Hf3FeSi3 (Pnma)

The starting structure is that of Sc3RhSi3 (Pnma), with Rh replaced by Fe, and Sc replaced by Hf.

VASP relaxed the atoms and the lattice in PBE, with PBE PAW potentials (Si, Fe_pv, Hf_pv), a 520 eV cutoff, Gaussian smearing of 0.1 eV and 2×7×3 k-points along the computed cell's own vectors. The spins are collinear and spin–orbit coupling is left out, so no moment has an orbital part. An atom's moment is the part within a sphere round it, so the atoms' moments needn't add up to the cell's.

Computing times, on virtual CPUs of a shared server
Method | k-points | Work | Runs | Total CPU time
PBE (VASP) | 2×7×3 | 1 cell of 28 atoms, relaxed | 4 | 6.1 h
A total includes any relaxation, mostly from another method's geometry, and further runs for band edges, spin states, other properties or references, whose cells and meshes can differ.

The PBE formation energy is against the pure elements, each relaxed by the same method, and has no fitted corrections. In a test on known compounds, such values lay typically 0.05 eV per atom from measured enthalpies, and over 0.18 in one case of ten. It doesn't show whether the crystal is stable against other compounds.

The crystal is orthorhombic (Pnma). Its 28-atom cell in POSCAR format:
Hf3FeSi3
1.0
11.5746 0 0
0 3.8646 0
0 0 10.048
Si Fe Hf
12 4 12
Direct
0.3235 0.25 0.5067
0.8235 0.25 0.9933
0.6765 0.75 0.4933
0.1765 0.75 0.0067
0.3367 0.25 0.7522
0.8367 0.25 0.7478
0.6633 0.75 0.2478
0.1633 0.75 0.2522
0.0436 0.25 0.6982
0.5436 0.25 0.8018
0.9564 0.75 0.3018
0.4564 0.75 0.1982
0.1773 0.25 0.8846
0.6773 0.25 0.6154
0.8227 0.75 0.1154
0.3227 0.75 0.3846
0.5237 0.25 0.3783
0.0237 0.25 0.1217
0.4763 0.75 0.6217
0.9763 0.75 0.8783
0.0962 0.25 0.4252
0.5962 0.25 0.0748
0.9038 0.75 0.5748
0.4038 0.75 0.9252
0.3029 0.25 0.1584
0.8029 0.25 0.3416
0.6971 0.75 0.8416
0.1971 0.75 0.6584

Spin moments in μB, in the same order of atoms:
PBE: 0.00 0.00 0.00 0.00 0.00 0.00 0.00 0.00 0.00 0.00 0.00 0.00 0.00 0.00 0.00 0.00 0.00 0.00 0.00 0.00 0.00 0.00 0.00 0.00 0.00 0.00 0.00 0.00

Net spin moment of the 28-atom cell: PBE gives 0.01 μB
Formation energy: PBE gives −0.772 eV/atom
Volume: PBE gives 16.05 Å³ per atom

In PBE the state given has no atom with a moment of 0.1 μB or more, and no gap or one of under 0.1 eV. Its spins started with sizes of 3 μB on Fe. The crystal was first relaxed from a start with parallel spins, and two other patterns of signs were then tried at that geometry. Both ended with much the same moments as the first. An order that wasn't tried may lie lower. The relaxation kept the symmetry of the atoms and their starting spins. Any distortions of under 0.02 Å were then averaged out.